Relaxed structures: SrCuNiF6

Films of SrCuNiF6 with (100) faces were cut to different thicknesses. Each has the bulk's composition, and bare surfaces. Indices refer to the conventional cell of the ordered crystal (C2). On the hexagonal axes of the simpler crystal in which Ni and Cu aren't told apart, (100) is of the type {11-20}. The in-plane lattice was held at the bulk's, and all atoms relaxed.

The (100) surface of SrCuNiF6 (C2), 5.4 Å film, spin-polarized, relaxed in HSE06:
18
Lattice="5.2401 0 0 0 8.9551 0 0 0 17.7071" pbc="T T F"
F 4.449 6.248 6.643
F 3.788 2.99 7.069
F 4.295 0.066 7.314
Cu 3.234 7.398 7.382
Ni 2.905 1.452 7.686
F 1.892 8.676 7.819
Sr 0.027 4.528 8.066
F 2.123 5.934 8.076
F 1.294 2.416 8.264
F 4.255 6.894 9.443
Sr 0.283 0.051 9.641
F 3.427 1.457 9.631
F 3.658 4.199 9.888
Ni 2.644 5.929 10.021
Cu 2.316 2.92 10.325
F 1.254 4.544 10.393
F 1.762 7.468 10.639
F 1.1 1.771 11.064

The (100) surface of SrCuNiF6 (C2), 5.4 Å film, spin-polarized, relaxed in PBEsol:
18
Lattice="5.2131 0 0 0 8.8517 0 0 0 17.7071" pbc="T T F"
F 4.517 6.211 6.654
F 3.688 3.002 7.179
F 4.279 0.12 7.315
Cu 3.253 7.317 7.371
Ni 2.848 1.432 7.736
F 1.865 8.542 7.768
Sr 0.02 4.502 8.127
F 2.205 5.798 8.056
F 1.195 2.328 8.266
F 4.327 6.753 9.442
Sr 0.288 0.076 9.581
F 3.316 1.373 9.652
F 3.656 4.116 9.939
Ni 2.673 5.857 9.971
Cu 2.269 2.891 10.336
F 1.243 4.545 10.392
F 1.834 7.428 10.528
F 1.004 1.785 11.053

The (100) surface of SrCuNiF6 (C2), 5.4 Å film, spin-polarized, relaxed in r2SCAN:
18
Lattice="5.2502 0 0 0 8.8581 0 0 0 17.7071" pbc="T T F"
F 4.527 6.228 6.637
F 3.701 3.01 7.182
F 4.292 0.104 7.324
Cu 3.263 7.32 7.37
Ni 2.854 1.43 7.724
F 1.875 8.543 7.773
F 2.211 5.814 8.046
Sr 0.029 4.512 8.11
F 1.197 2.319 8.294
F 4.363 6.748 9.413
Sr 0.281 0.083 9.597
F 3.349 1.385 9.661
F 3.685 4.114 9.934
Ni 2.707 5.859 9.984
Cu 2.297 2.891 10.337
F 1.269 4.533 10.383
F 1.86 7.439 10.525
F 1.034 1.799 11.07

The (100) surface of SrCuNiF6 (C2), 5.4 Å film, spin-polarized, relaxed in r2SCAN+rVV10:
18
Lattice="5.2177 0 0 0 8.8266 0 0 0 17.7071" pbc="T T F"
F 4.529 6.22 6.63
F 3.643 3.016 7.2
F 4.269 0.116 7.329
Cu 3.255 7.294 7.368
Ni 2.819 1.422 7.731
F 1.856 8.499 7.77
F 2.223 5.777 8.04
Sr 0.032 4.5 8.108
F 1.157 2.295 8.306
F 4.369 6.709 9.401
Sr 0.277 0.087 9.599
F 3.303 1.363 9.667
F 3.67 4.086 9.937
Ni 2.707 5.836 9.977
Cu 2.271 2.881 10.34
F 1.257 4.529 10.378
F 1.883 7.429 10.508
F 0.997 1.806 11.077

The (100) surface of SrCuNiF6 (C2), 8.1 Å film, spin-polarized, relaxed in HSE06:
27
Lattice="5.2401 0 0 0 8.9551 0 0 0 20.4077" pbc="T T F"
F 3.918 6.114 6.638
F 3.877 2.826 6.687
F 3.762 8.887 6.693
Ni 2.873 1.436 7.526
Cu 2.883 7.411 7.476
Sr 0.051 4.452 7.576
F 1.748 8.822 8.212
F 1.593 2.721 8.28
F 1.84 6.022 8.384
F 3.86 1.593 9.282
F 4.046 7.214 9.38
F 3.955 4.365 9.583
Cu 2.826 2.931 10.204
Ni 2.826 5.938 10.204
Sr 0.206 8.921 10.204
F 1.698 4.365 10.825
F 1.607 7.214 11.028
F 1.793 1.593 11.126
F 3.813 6.022 12.023
F 4.06 2.721 12.127
F 3.904 8.822 12.196
Sr 0.361 4.452 12.831
Ni 2.78 1.436 12.882
Cu 2.77 7.411 12.932
F 1.776 2.826 13.721
F 1.891 8.887 13.714
F 1.734 6.114 13.77

The (100) surface of SrCuNiF6 (C2), 8.1 Å film, spin-polarized, relaxed in PBEsol:
27
Lattice="5.2131 0 0 0 8.8517 0 0 0 20.4077" pbc="T T F"
F 3.936 6.077 6.636
F 3.794 2.83 6.744
F 3.701 8.826 6.664
Cu 2.872 7.332 7.483
Ni 2.83 1.416 7.56
Sr 0.044 4.415 7.622
F 1.715 8.698 8.23
F 1.511 2.634 8.29
F 1.875 5.917 8.398
F 3.818 1.55 9.247
F 4.052 7.119 9.399
F 3.973 4.329 9.616
Cu 2.812 2.895 10.204
Ni 2.812 5.868 10.204
Sr 0.205 8.832 10.204
F 1.65 4.329 10.791
F 1.572 7.119 11.009
F 1.806 1.55 11.161
F 3.749 5.917 12.01
F 4.113 2.634 12.117
F 3.909 8.698 12.178
Ni 2.794 1.416 12.848
Sr 0.366 4.415 12.785
Cu 2.752 7.332 12.925
F 1.83 2.83 13.664
F 1.923 8.826 13.744
F 1.688 6.077 13.772

The (100) surface of SrCuNiF6 (C2), 8.1 Å film, spin-polarized, relaxed in r2SCAN:
27
Lattice="5.2502 0 0 0 8.8581 0 0 0 20.4077" pbc="T T F"
F 3.963 6.076 6.639
F 3.779 8.824 6.73
F 3.752 2.867 6.763
Cu 2.909 7.331 7.492
Ni 2.819 1.417 7.568
Sr 0.056 4.409 7.611
F 1.743 8.687 8.234
F 1.486 2.61 8.363
F 1.888 5.923 8.385
F 3.841 1.573 9.272
F 4.081 7.127 9.391
F 3.984 4.321 9.614
Sr 0.207 0.008 10.204
Cu 2.832 2.908 10.204
Ni 2.832 5.881 10.204
F 1.68 4.321 10.794
F 1.582 7.127 11.017
F 1.823 1.573 11.135
F 4.178 2.61 12.044
F 3.776 5.923 12.023
F 3.921 8.687 12.174
Ni 2.845 1.417 12.84
Sr 0.358 4.409 12.797
Cu 2.755 7.331 12.916
F 1.912 2.867 13.645
F 1.885 8.824 13.678
F 1.701 6.076 13.769

The (100) surface of SrCuNiF6 (C2), 8.1 Å film, spin-polarized, relaxed in r2SCAN+rVV10:
27
Lattice="5.2177 0 0 0 8.8266 0 0 0 20.4077" pbc="T T F"
F 4.041 6.092 6.65
F 3.768 0.006 6.75
F 3.587 2.937 6.842
Cu 2.938 7.304 7.497
Ni 2.741 1.404 7.594
Sr 0.066 4.374 7.648
F 1.725 8.608 8.236
F 1.363 2.502 8.449
F 1.933 5.863 8.362
F 3.793 1.569 9.262
F 4.075 7.112 9.409
F 3.987 4.313 9.659
Sr 0.206 0.059 10.204
Cu 2.814 2.907 10.204
Ni 2.814 5.87 10.204
F 1.642 4.313 10.748
F 1.554 7.112 10.998
F 1.836 1.569 11.146
F 4.265 2.502 11.959
F 3.696 5.863 12.046
F 3.903 8.608 12.171
Ni 2.888 1.404 12.814
Sr 0.345 4.374 12.76
Cu 2.691 7.304 12.911
F 2.042 2.937 13.566
F 1.861 0.006 13.658
F 1.588 6.092 13.758

The (100) surface of SrCuNiF6 (C2), 10.8 Å film, spin-polarized, relaxed in HSE06:
36
Lattice="5.2401 0 0 0 8.9551 0 0 0 23.1084" pbc="T T F"
F 3.856 2.828 6.652
F 3.898 6.099 6.651
F 3.766 8.882 6.686
Ni 2.874 1.438 7.512
Cu 2.875 7.412 7.471
Sr 0.043 4.431 7.561
F 1.738 8.829 8.178
F 1.576 2.702 8.284
F 1.79 6.049 8.39
F 3.865 1.601 9.258
F 3.999 7.259 9.395
F 3.882 4.376 9.511
Cu 2.816 2.931 10.214
Ni 2.791 5.938 10.19
Sr 0.255 8.94 10.159
F 1.697 4.365 10.891
F 1.627 7.228 11.093
F 1.884 1.544 11.163
F 3.872 6.021 11.945
F 4.13 2.75 12.016
F 4.059 8.842 12.218
Ni 2.965 1.461 12.918
Sr 0.261 4.462 12.949
Cu 2.94 7.408 12.894
F 1.874 8.854 13.597
F 1.757 2.781 13.714
F 1.891 6.079 13.85
F 3.967 1.572 14.719
F 4.18 7.179 14.824
F 4.018 4.351 14.93
Sr 0.473 8.909 15.547
Cu 2.881 2.934 15.637
Ni 2.882 5.916 15.596
F 1.99 4.404 16.422
F 1.858 1.621 16.458
F 1.9 7.305 16.456

The (100) surface of SrCuNiF6 (C2), 10.8 Å film, spin-polarized, relaxed in PBEsol:
36
Lattice="5.2131 0 0 0 8.8517 0 0 0 23.1084" pbc="T T F"
F 3.797 2.807 6.695
F 3.888 6.044 6.675
F 3.7 8.806 6.666
Cu 2.846 7.33 7.498
Ni 2.841 1.412 7.551
Sr 0.036 4.38 7.601
F 1.696 8.715 8.206
F 1.522 2.631 8.291
F 1.793 5.954 8.429
F 3.834 1.578 9.228
F 3.967 7.196 9.439
F 3.876 4.351 9.529
Sr 0.25 0.008 10.186
Cu 2.803 2.901 10.226
Ni 2.762 5.875 10.205
F 1.652 4.327 10.886
F 1.558 7.116 11.093
F 1.909 1.498 11.19
F 3.817 5.924 11.918
F 4.169 2.69 12.016
F 4.074 8.753 12.223
Ni 2.965 1.449 12.903
Sr 0.264 4.434 12.923
Cu 2.924 7.327 12.882
F 1.85 8.777 13.579
F 1.76 2.77 13.67
F 1.893 6.004 13.88
F 3.934 1.528 14.68
F 4.205 7.056 14.818
F 4.03 4.289 14.903
Sr 0.477 8.806 15.507
Cu 2.88 2.904 15.611
Ni 2.886 5.838 15.558
F 1.839 1.618 16.434
F 2.026 4.38 16.442
F 1.93 7.233 16.413

The (100) surface of SrCuNiF6 (C2), 10.8 Å film, spin-polarized, relaxed in r2SCAN:
36
Lattice="5.2502 0 0 0 8.8581 0 0 0 23.1084" pbc="T T F"
F 3.756 2.844 6.72
F 3.933 6.039 6.681
F 3.814 8.803 6.76
Cu 2.897 7.324 7.504
Ni 2.842 1.412 7.57
Sr 0.053 4.366 7.606
F 1.736 8.699 8.201
F 1.493 2.589 8.377
F 1.807 5.959 8.405
F 3.86 1.601 9.269
F 3.998 7.199 9.432
F 3.885 4.343 9.534
Sr 0.257 0.03 10.161
Cu 2.819 2.914 10.239
Ni 2.775 5.886 10.2
F 1.671 4.322 10.888
F 1.583 7.141 11.106
F 1.917 1.517 11.181
F 3.85 5.946 11.927
F 4.184 2.712 12.002
F 4.096 8.751 12.221
Ni 2.992 1.457 12.908
Sr 0.26 4.459 12.947
Cu 2.948 7.343 12.87
F 1.882 8.772 13.574
F 1.769 2.77 13.677
F 1.907 6.031 13.839
F 3.96 1.53 14.704
F 4.274 7.018 14.731
F 4.031 4.27 14.907
Ni 2.925 5.841 15.538
Sr 0.465 8.795 15.502
Cu 2.87 2.895 15.604
F 1.954 4.374 16.348
F 1.834 1.61 16.427
F 2.011 7.273 16.388

The (100) surface of SrCuNiF6 (C2), 10.8 Å film, spin-polarized, relaxed in r2SCAN+rVV10:
36
Lattice="5.2177 0 0 0 8.8266 0 0 0 23.1084" pbc="T T F"
F 4.054 6.06 6.625
F 3.813 0.022 6.811
F 3.502 2.943 6.904
Cu 2.952 7.278 7.459
Ni 2.713 1.385 7.65
Sr 0.053 4.334 7.661
F 1.701 8.557 8.149
F 1.901 5.855 8.338
F 1.255 2.397 8.523
F 4.094 7.12 9.34
F 3.678 1.535 9.372
F 3.876 4.276 9.585
Sr 0.266 0.087 10.098
Ni 2.819 5.883 10.158
Cu 2.74 2.927 10.315
F 1.646 4.393 10.915
F 1.687 7.224 11.002
F 1.786 1.59 11.275
F 3.946 6.003 11.833
F 4.045 2.811 12.106
F 4.085 8.807 12.193
Cu 2.991 7.34 12.793
Ni 2.912 1.47 12.95
Sr 0.248 4.5 13.01
F 1.856 8.689 13.523
F 2.054 5.948 13.737
F 1.638 2.707 13.769
F 4.476 6.811 14.585
F 3.83 1.442 14.77
F 4.031 4.144 14.959
Sr 0.461 8.747 15.447
Ni 3.019 5.798 15.459
Cu 2.779 2.865 15.649
F 2.23 7.356 16.204
F 1.919 4.435 16.297
F 1.677 1.646 16.484
